Relaxed structures: BiSbTe3

One point defect at a time was put into a sheet of BiSbTe3: Te vacancy (next to 3 Bi and 3 Sb); Te-on-Bi antisite. The perfect cell has 35 atoms. Its lattice was held, and the atoms relaxed.

A neutral Te vacancy (next to 3 Bi and 3 Sb) in a sheet of BiSbTe3, 35-atom cell, relaxed in PBE:
34
Lattice="-10.9283 3.7857 0 2.1857 -11.357 0 0 0 20.4352" pbc="T T F"
Te -8.731 -5.036 6.358
Te -2.202 -1.258 6.358
Te -8.738 2.508 6.358
Te -6.557 -1.262 6.509
Te -2.136 -8.819 6.58
Te -4.383 -5.097 6.58
Te -0.037 -5.012 6.58
Sb 0.322 -10.265 8.038
Sb -6.865 -6.503 8.038
Sb -0.014 -2.16 8.038
Sb -2.186 -6.309 8.199
Sb -4.441 -2.627 8.176
Sb -8.797 -2.412 8.176
Sb -6.433 1.253 8.176
Te -6.562 -3.831 10.093
Te -8.78 0.027 10.093
Te -4.329 0.019 10.093
Te -4.435 -7.584 10.166
Te 0.043 -7.62 10.166
Te -2.165 -3.724 10.166
Bi -6.557 -1.262 11.981
Bi -2.208 -8.802 12.137
Bi -0.016 -5.082 12.137
Bi -4.333 -5.044 12.137
Bi -8.764 -5.02 12.355
Bi -2.199 -1.294 12.355
Bi -8.708 2.529 12.355
Te -2.186 -6.309 13.926
Te -8.69 -2.541 13.919
Te -4.383 -2.469 13.919
Te -6.598 1.225 13.919
Te -0.04 -10.06 14.021
Te -6.506 -6.292 14.021
Te -0.01 -2.576 14.021
